Computed properties of Cs3RbSr2Ca2As4 (Fmm2)

This crystal was derived from Rb2SrCaAs2 (P-4m2) by replacing 75% of the Rb by Cs in an ordered pattern.

The geometry is from r2SCAN (our DFT code, 500 eV cutoff) under symmetry constraints. Single-point runs followed with G0W0@r2SCAN (VASP). Values from PBEsol (our DFT code) follow a separate relaxation.

Computing times, on virtual CPUs of a shared AMD EPYC server
Method | k-points | One run
r2SCAN (our DFT code) | 4×4×4 | 2.4 min on 1 CPU
PBEsol (our DFT code) | 4×4×4 | 98 s on 1 CPU
r2SCAN+D3(BJ) (our DFT code) | 4×4×4 | 85 s on 1 CPU
HSE06 (VASP) | 2×2×2 | not given
G0W0@r2SCAN (VASP) | 2×2×2 | not given
evGW@r2SCAN (VASP) | 2×2×2 | not given
One run is the wall time to compute the 12-atom cell from scratch, at fixed geometry with those k-points, plus any analysis of its bands, orbitals and charges, which differs between methods.

The G0W0@r2SCAN gap is rough, as its basis and k-mesh aren't fully converged.

The crystal is orthorhombic (Fmm2). Its primitive cell in POSCAR format:
Cs3RbSr2Ca2As4
1.0
-5.3263 5.3263 0
-5.3263 -5.3263 0
5.3263 0 8.22
Ca As Cs Rb Sr
2 4 3 1 2
Direct
0.9994 0.5001 0.9995
0.5001 0.9994 0.9995
0.6589 0.1589 0.8179
0.1589 0.6589 0.8179
0.839 0.839 0.1781
0.3437 0.3437 0.1874
0.438 0.938 0.3759
0.938 0.438 0.3759
0.0605 0.0605 0.6211
0.5634 0.5634 0.6268
0.001 0.001 0
0.499 0.499 0

At 0 K, r2SCAN finds no imaginary vibration at the zone centre.

Property | r2SCAN | G0W0@r2SCAN | PBEsol
Band gap (eV) | 1.59 | 2.11 | 1.13
Formation energy (eV/atom) | −1.022 | n/a | −0.829
Volume per atom (Å³) | 38.87 | n/a | 37.36
Mean static permittivity | 12.6 | n/a | n/a
Bulk modulus (GPa) | n/a | n/a | 21
Harmonic-mean electron mass (m_e) | 0.251 | n/a | 0.219

In r2SCAN the gap is indirect; the valence edge is mainly As p; the conduction edge is mainly Cs s and As s. evGW@r2SCAN tends to overestimate gaps. The self-consistent evGW@r2SCAN in the program VASP gives a band gap of 2.33 eV.